W8CoNi (P4/m)

W8CoNi was modelled from Fe4Ni (I4/m) by replacing Fe by W, then making a 1 + 1 superlattice of Ni and Co (001) planes.

Method
The geometry is from PBEsol (VASP, 450 eV cutoff) under symmetry constraints. Single-point runs followed with r2SCAN (GPAW). Values from the machine-learned potential PET-OMat-S follow a separate relaxation.

Computing times, on virtual CPUs of a shared Intel Xeon server
Method | k-points | One run
PBEsol (VASP) | 11×5×5 | not given
r2SCAN (GPAW) | 11×5×5 | 9.9 min on 8 CPUs
PET-OMat-S | n/a | under 1 s on 1 CPU
PBEsol+DMFT (w2dynamics) | 12×6×6 | not given
One run is the wall time to compute the 10-atom cell from scratch, at fixed geometry with those k-points, plus any analysis of its bands, orbitals and charges, which differs between methods. DMFT's k-points and times are for primitive cells, which can have fewer atoms, and one run covers its bands and all the iterations of its loop.

The density of states is a broadened average over interpolated bands, and can be 20% or more from the value at the Fermi level itself. The spins were started parallel, and another order may lie lower. The k-mesh alone can make changes of about 3% in the density of states, so its trend here is hardly resolved.

Structure
{"space_group": "P4/m (No. 83)", "abc_angstrom": [6.845, 6.845, 3.166], "angles": [90, 90, 90], "sites": [["W", "4j", 0.2023, 0.3996, 0], ["W", "4k", 0.2971, 0.1023, 0.5], ["Co", "1a", 0, 0, 0], ["Ni", "1d", 0.5, 0.5, 0.5]]}

Properties
Formation energy (eV/atom): PBEsol gives 0.207, PET-OMat-S gives 0.199
Spin moment per atom (μB): PBEsol gives 0.17, r2SCAN gives 0.22
Volume per atom (Å³): PBEsol gives 14.83, PET-OMat-S gives 15.26
Bulk modulus (GPa): PET-OMat-S gives 257
Density of states within 0.4 eV of E_F (states/eV per atom): PBEsol gives 0.95, r2SCAN gives 0.74

It has no band gap in PBEsol, and the states at the Fermi level are mainly W d and Co d. Dynamical mean-field theory (PBEsol+DMFT in w2dynamics; U = 7.3 eV and J = 0.88 eV on Co d; U = 8.5 eV and J = 0.93 eV on Ni d) describes the paramagnet at 600 K. Such results depend on U and J. The paramagnet is a metal whose quasiparticles are damped, so its mass enhancement is rough. It has a mass enhancement of 1.6 and unscreened d moments of up to 0.9 μB.

Stability
At 0 K, PET-OMat-S finds no imaginary vibration in a supercell of 20 atoms. In PBEsol it is unstable against its elements.